Relaxed structures: CoSi

The amount of Ag in CoSi was varied, by putting it in place of one Si atom in cells of 64, 32 and 16 atoms. In each cell the atoms and the lattice relaxed.

CoSi (P213), relaxed in SG4 (VASP):
{"group": "P2_13", "cell": {"a": 4.385}, "sites": [["Co", "4a", 0.1458, 0.8542, 0.3542], ["Si", "4a", 0.1565, 0.6565, 0.8435]]}

Ag substituting for Si in CoSi (P213), 3.12% Ag, spin-polarized, relaxed in r2SCAN (our DFT code):
{"group": "R3", "cell": {"a": 12.424, "c": 15.341}, "sites": [["Ag", "3a", 0, 0, 0.2964], ["Co", "3a", 0, 0, 0.4588], ["Co", "3a", 0, 0, 0.9449], ["Co", "9b", 0.0006, 0.5004, 0.9489], ["Co", "9b", 0.001, 0.5002, 0.4457], ["Co", "9b", 0.0106, 0.3823, 0.6837], ["Co", "9b", 0.0136, 0.8822, 0.6852], ["Co", "9b", 0.0142, 0.3806, 0.1843], ["Co", "9b", 0.0157, 0.874, 0.1752], ["Co", "9b", 0.0355, 0.8231, 0.0142], ["Co", "9b", 0.0364, 0.8198, 0.5188], ["Co", "9b", 0.1694, 0.7165, 0.0208], ["Co", "9b", 0.1817, 0.7156, 0.5192], ["Si", "3a", 0, 0, 0.7959], ["Si", "9b", 0.0006, 0.4979, 0.2965], ["Si", "9b", 0.0514, 0.6975, 0.9002], ["Si", "9b", 0.0518, 0.1945, 0.4021], ["Si", "9b", 0.0529, 0.2005, 0.8997], ["Si", "9b", 0.0547, 0.697, 0.4027], ["Si", "9b", 0.1359, 0.0217, 0.5697], ["Si", "9b", 0.1371, 0.0211, 0.0675], ["Si", "9b", 0.1449, 0.4461, 0.4015], ["Si", "9b", 0.15, 0.4522, 0.9005], ["Si", "9b", 0.1662, 0.3336, 0.1314]]}

Ag substituting for Si in CoSi (P213), 3.12% Ag, spin-polarized, relaxed in PBEsol (our DFT code) (doubtful):
{"group": "R3", "cell": {"a": 12.422, "c": 15.328}, "sites": [["Ag", "3a", 0, 0, 0.2957], ["Co", "3a", 0, 0, 0.4587], ["Co", "3a", 0, 0, 0.9455], ["Co", "9b", 0.0003, 0.5002, 0.9482], ["Co", "9b", 0.0012, 0.4998, 0.4463], ["Co", "9b", 0.0107, 0.3812, 0.6838], ["Co", "9b", 0.013, 0.38, 0.1847], ["Co", "9b", 0.0137, 0.8823, 0.6854], ["Co", "9b", 0.0151, 0.8741, 0.1748], ["Co", "9b", 0.0337, 0.8208, 0.0147], ["Co", "9b", 0.0365, 0.8204, 0.519], ["Co", "9b", 0.1706, 0.716, 0.0214], ["Co", "9b", 0.1809, 0.7161, 0.5178], ["Si", "3a", 0, 0, 0.7966], ["Si", "9b", 0, 0.4983, 0.2965], ["Si", "9b", 0.0002, 0.4996, 0.7972], ["Si", "9b", 0.0514, 0.1936, 0.4017], ["Si", "9b", 0.0519, 0.6977, 0.9011], ["Si", "9b", 0.0533, 0.199, 0.9005], ["Si", "9b", 0.0536, 0.6965, 0.4024], ["Si", "9b", 0.1363, 0.022, 0.5698], ["Si", "9b", 0.1365, 0.0208, 0.0665], ["Si", "9b", 0.1449, 0.4458, 0.4015], ["Si", "9b", 0.1503, 0.4529, 0.901]]}

Ag substituting for Si in CoSi (P213), 3.12% Ag, spin-polarized, relaxed in r2SCAN+rVV10 (our DFT code):
{"group": "R3", "cell": {"a": 12.4, "c": 15.311}, "sites": [["Ag", "3a", 0, 0, 0.2964], ["Co", "3a", 0, 0, 0.4587], ["Co", "3a", 0, 0, 0.945], ["Co", "9b", 0.0006, 0.5005, 0.949], ["Co", "9b", 0.001, 0.5001, 0.4459], ["Co", "9b", 0.0108, 0.3824, 0.6836], ["Co", "9b", 0.0138, 0.8823, 0.6852], ["Co", "9b", 0.0144, 0.3807, 0.1843], ["Co", "9b", 0.0158, 0.8742, 0.1752], ["Co", "9b", 0.0355, 0.8229, 0.0142], ["Co", "9b", 0.0363, 0.8197, 0.5188], ["Co", "9b", 0.1697, 0.7166, 0.0207], ["Co", "9b", 0.1818, 0.7157, 0.5192], ["Si", "3a", 0, 0, 0.796], ["Si", "9b", 0.0006, 0.4979, 0.2965], ["Si", "9b", 0.0514, 0.6975, 0.9003], ["Si", "9b", 0.0517, 0.1945, 0.4021], ["Si", "9b", 0.0529, 0.2005, 0.8997], ["Si", "9b", 0.0546, 0.697, 0.4027], ["Si", "9b", 0.1359, 0.0216, 0.5697], ["Si", "9b", 0.137, 0.0211, 0.0675], ["Si", "9b", 0.145, 0.4461, 0.4015], ["Si", "9b", 0.1501, 0.4522, 0.9005], ["Si", "9b", 0.1662, 0.3336, 0.1314]]}

Ag substituting for Si in CoSi (P213), 6.25% Ag, spin-polarized, relaxed in r2SCAN (our DFT code):
{"group": "R3", "cell": {"a": 12.45, "c": 7.746}, "sites": [["Ag", "3a", 0, 0, 0.9089], ["Co", "3a", 0, 0, 0.5872], ["Co", "9b", 0.001, 0.5013, 0.6066], ["Co", "9b", 0.0104, 0.6294, 0.1324], ["Co", "9b", 0.0153, 0.1414, 0.1493], ["Co", "9b", 0.0358, 0.2141, 0.4668], ["Co", "9b", 0.171, 0.4546, 0.453], ["Si", "9b", 0.0007, 0.5036, 0.9047], ["Si", "9b", 0.0521, 0.8561, 0.6978], ["Si", "9b", 0.054, 0.3578, 0.6951], ["Si", "9b", 0.1372, 0.1159, 0.3631], ["Si", "9b", 0.1492, 0.6984, 0.6991]]}

Ag substituting for Si in CoSi (P213), 6.25% Ag, spin-polarized, relaxed in PBEsol (our DFT code) (doubtful):
{"group": "R3", "cell": {"a": 12.431, "c": 7.737}, "sites": [["Ag", "3a", 0, 0, 0.9094], ["Co", "3a", 0, 0, 0.5862], ["Co", "9b", 0.0017, 0.5015, 0.6063], ["Co", "9b", 0.0102, 0.631, 0.1309], ["Co", "9b", 0.0154, 0.1409, 0.1488], ["Co", "9b", 0.0356, 0.2145, 0.4673], ["Co", "9b", 0.172, 0.455, 0.4554], ["Si", "9b", 0.0006, 0.5024, 0.9056], ["Si", "9b", 0.0524, 0.8575, 0.6977], ["Si", "9b", 0.0537, 0.3568, 0.6948], ["Si", "9b", 0.1373, 0.1156, 0.3638], ["Si", "9b", 0.15, 0.6988, 0.6976]]}

Ag substituting for Si in CoSi (P213), 6.25% Ag, spin-polarized, relaxed in r2SCAN+rVV10 (our DFT code):
{"group": "R3", "cell": {"a": 12.424, "c": 7.729}, "sites": [["Ag", "3a", 0, 0, 0.909], ["Co", "3a", 0, 0, 0.5872], ["Co", "9b", 0.0011, 0.5013, 0.6063], ["Co", "9b", 0.0106, 0.6296, 0.1324], ["Co", "9b", 0.0154, 0.1414, 0.1492], ["Co", "9b", 0.0357, 0.2142, 0.4668], ["Co", "9b", 0.1713, 0.4548, 0.4534], ["Si", "9b", 0.0006, 0.5035, 0.9046], ["Si", "9b", 0.0521, 0.8561, 0.6979], ["Si", "9b", 0.054, 0.3576, 0.6951], ["Si", "9b", 0.1371, 0.1159, 0.3631], ["Si", "9b", 0.1493, 0.6985, 0.699]]}

Ag substituting for Si in CoSi (P213), 12.5% Ag, relaxed in r2SCAN (our DFT code):
{"group": "R3", "cell": {"a": 6.24, "c": 15.697}, "sites": [["Ag", "3a", 0, 0, 0.7032], ["Co", "3a", 0, 0, 0.0525], ["Co", "3a", 0, 0, 0.5442], ["Co", "9b", 0.034, 0.2846, 0.8221], ["Co", "9b", 0.0956, 0.4288, 0.9809], ["Si", "3a", 0, 0, 0.2023], ["Si", "9b", 0.0967, 0.699, 0.099], ["Si", "9b", 0.1092, 0.7211, 0.5972]]}

Ag substituting for Si in CoSi (P213), 12.5% Ag, relaxed in PBEsol (our DFT code):
{"group": "R3", "cell": {"a": 6.234, "c": 15.697}, "sites": [["Ag", "3a", 0, 0, 0.7029], ["Co", "3a", 0, 0, 0.0528], ["Co", "3a", 0, 0, 0.5436], ["Co", "9b", 0.0002, 0.2381, 0.3143], ["Co", "9b", 0.0339, 0.2831, 0.8221], ["Si", "3a", 0, 0, 0.2025], ["Si", "9b", 0.096, 0.6988, 0.0986], ["Si", "9b", 0.109, 0.722, 0.5977]]}

Ag substituting for Si in CoSi (P213), 12.5% Ag, relaxed in SG4 (VASP):
{"group": "R3", "cell": {"a": 6.233, "c": 15.687}, "sites": [["Ag", "3a", 0, 0, 0.297], ["Co", "3a", 0, 0, 0.4562], ["Co", "3a", 0, 0, 0.9475], ["Co", "9b", 0.0842, 0.3837, 0.8445], ["Co", "9b", 0.0961, 0.4277, 0.3524], ["Si", "3a", 0, 0, 0.7977], ["Si", "9b", 0.0319, 0.7626, 0.5681], ["Si", "9b", 0.0539, 0.6121, 0.7355]]}

Ag substituting for Si in CoSi (P213), 12.5% Ag, relaxed in LDA (GPAW):
{"group": "R3", "cell": {"a": 6.197, "c": 15.597}, "sites": [["Ag", "3a", 0, 0, 0.297], ["Co", "3a", 0, 0, 0.4565], ["Co", "3a", 0, 0, 0.9473], ["Co", "9b", 0.0845, 0.3837, 0.8446], ["Co", "9b", 0.0953, 0.4282, 0.3523], ["Si", "3a", 0, 0, 0.7974], ["Si", "9b", 0.0321, 0.7623, 0.5682], ["Si", "9b", 0.0531, 0.6107, 0.7355]]}

Ag substituting for Si in CoSi (P213), 12.5% Ag, relaxed in r2SCAN+rVV10 (our DFT code):
{"group": "R3", "cell": {"a": 6.226, "c": 15.661}, "sites": [["Ag", "3a", 0, 0, 0.2967], ["Co", "3a", 0, 0, 0.4557], ["Co", "3a", 0, 0, 0.9477], ["Co", "9b", 0.083, 0.3823, 0.8445], ["Co", "9b", 0.0959, 0.4285, 0.3524], ["Si", "3a", 0, 0, 0.7978], ["Si", "9b", 0.0323, 0.7633, 0.5677], ["Si", "9b", 0.0541, 0.7756, 0.0694]]}
